Relaxed structures: Zn4S3Se

One point defect at a time was put into Zn4S3Se: S vacancy (site 2 of 3); Zn vacancy (site 4 of 4); Se vacancy. The perfect cell has 32 atoms. Its lattice was held, and the atoms relaxed.

A neutral S vacancy (site 2 of 3) in Zn4S3Se (P3m1), 32-atom cell, relaxed in PBEsol (VASP):
31
Lattice="7.6691 0 0 -3.8345 6.6416 0 0 0 12.5681" pbc="T T T"
Zn 1.928 5.527 0.039
Zn 0.025 2.198 0.095
Zn 3.747 2.22 0.103
Zn -1.968 5.605 0.103
S 0.023 2.199 2.403
S 3.852 2.19 2.43
S -1.889 5.529 2.43
S 1.94 5.52 2.39
Zn 1.926 1.1 3.214
Zn 5.8 1.091 3.219
Zn 0.037 4.392 3.219
Zn 3.855 4.415 3.174
S 1.984 1.067 5.543
S 3.875 4.403 5.498
S 5.907 1.11 5.582
S 0.074 4.29 5.582
Zn 3.933 2.176 6.203
Zn -1.836 5.466 6.203
Zn 1.937 5.522 6.276
Zn 0.171 2.114 6.721
S 3.776 2.171 8.539
S -1.91 5.604 8.539
S 1.99 5.491 8.587
Zn 0.082 0.406 9.056
Zn 1.605 3.045 9.056
Zn 0.088 6.589 9.31
Zn 5.211 3.632 9.507
Se -0.023 0.051 11.601
Se 1.86 3.313 11.601
Se 3.823 0.005 11.751
Se 5.707 3.346 11.817

A neutral Zn vacancy (site 4 of 4) in Zn4S3Se (P3m1), 32-atom cell, spin-polarized, relaxed in PBEsol (VASP):
{"group": "P3m1", "cell": {"a": 7.669, "c": 12.568}, "sites": [["S", "1a", 0, 0, 0.1844], ["S", "1a", 0, 0, 0.6826], ["S", "1c", "2/3", "1/3", 0.4377], ["S", "3d", 0.0011, 0.5005, 0.1922], ["S", "3d", 0.1666, 0.3332, 0.4373], ["S", "3d", 0.5005, 0.0009, 0.6835], ["Se", "1b", "1/3", "2/3", 0.9368], ["Se", "3d", 0.3098, 0.1549, 0.9398], ["Zn", "1a", 0, 0, 0.497], ["Zn", "1b", "1/3", "2/3", 0.7416], ["Zn", "1c", "2/3", "1/3", 0.2509], ["Zn", "3d", 0.0004, 0.5002, 0.4972], ["Zn", "3d", 0.1611, 0.3222, 0.2495], ["Zn", "3d", 0.3331, 0.1665, 0.7461], ["Zn", "3d", 0.5037, 0.0074, 0.0078]]}

A neutral Se vacancy in Zn4S3Se (P3m1), 32-atom cell, relaxed in PBEsol (VASP):
{"group": "P3m1", "cell": {"a": 7.669, "c": 12.568}, "sites": [["S", "1b", "1/3", "2/3", 0.4322], ["S", "1c", "2/3", "1/3", 0.1932], ["S", "1c", "2/3", "1/3", 0.6846], ["S", "3d", 0.1637, 0.3274, 0.1899], ["S", "3d", 0.1696, 0.3391, 0.6853], ["S", "3d", 0.3331, 0.1666, 0.4402], ["Se", "3d", 0.01, 0.505, 0.9441], ["Zn", "1a", 0, 0, 0.7105], ["Zn", "1b", "1/3", "2/3", 0.2407], ["Zn", "1c", "2/3", "1/3", 0.0053], ["Zn", "1c", "2/3", "1/3", 0.4992], ["Zn", "3d", 0.1309, 0.2618, 0.0037], ["Zn", "3d", 0.1687, 0.3374, 0.4971], ["Zn", "3d", 0.3338, 0.1669, 0.2536], ["Zn", "3d", 0.5035, 0.007, 0.7522]]}
